Relaxed structures: Hf3V2Te10

In Hf3V2Te10, every V atom was replaced by Ti or Nb. Each began in the structure of Hf3V2Te10, and the atoms and the lattice relaxed within its symmetry.

Hf3Nb2Te10 (P-3m1), held on the lattice of Hf3V2Te10, relaxed in PBE+D3(BJ) (GPAW):
{"group": "P-3m1", "cell": {"a": 3.779, "c": 32.025}, "sites": [["Hf", "1a", 0, 0, 0], ["Hf", "2c", 0, 0, 0.3986], ["Nb", "2c", 0, 0, 0.1992], ["Te", "2d", "1/3", "2/3", 0.0571], ["Te", "2d", "1/3", "2/3", 0.2542], ["Te", "2d", "1/3", "2/3", 0.4557], ["Te", "2d", "1/3", "2/3", 0.6585], ["Te", "2d", "1/3", "2/3", 0.8558]]}
